Crystal record: Y2FeCo3B4 (C222)

This crystal was modelled from YCo2B2 (I4/mmm) by replacing 25% of the Co by Fe in an ordered pattern.

We optimised the atoms and lattice with plane-wave PBEsol in VASP, keeping the symmetry. For comparison we relaxed it with the machine-learned potential MACE-MPA-0.

Computing times, on virtual CPUs of a shared server
Method | k-points | One run
PBEsol (VASP) | 7×8×8 | 2.1 min on 2 CPUs
MACE-MPA-0 | n/a | under 1 s on 1 CPU
One run is the wall time to compute the 10-atom cell from scratch, at fixed geometry with those k-points, plus any analysis of its bands, orbitals and charges, which differs between methods.

The density of states is a broadened average over interpolated bands, and can be 20% or more from the value at the Fermi level itself. The properties listed below are for a state with no moment on Co or Fe.

The crystal is orthorhombic (C222). Its primitive cell in extended XYZ format, in Å:
10
Lattice="3.5472 -3.5472 0 3.5467 3.5467 0 -1.7734 -1.7734 4.5913" pbc="T T T"
B 1.79 -1.773 1.416
B 5.305 -1.774 1.416
B 3.548 -3.531 3.175
B 3.546 -0.016 3.175
Fe 3.547 -1.774 2.296
Co 0 -1.773 2.296
Co 1.774 -3.547 2.296
Co 1.773 0 2.296
Y 0 0 0
Y 3.547 0 0

At 0 K, MACE-MPA-0 finds no imaginary vibration in a supercell of 80 atoms. Its PBEsol energy of mixing from YCo2B2 and YFe2B2 in the I4/mmm structure is −6 meV/atom.

Property | Method and value
Formation energy (eV/atom) | PBEsol gives −0.599, MACE-MPA-0 gives −0.541
Volume per atom (Å³) | PBEsol gives 11.55, MACE-MPA-0 gives 11.98
Bulk modulus (GPa) | MACE-MPA-0 gives 147
Density of states within 0.4 eV of E_F (states/eV per atom) | PBEsol gives 0.44

It has no band gap in PBEsol, and the states at the Fermi level are mainly Co d and Fe d.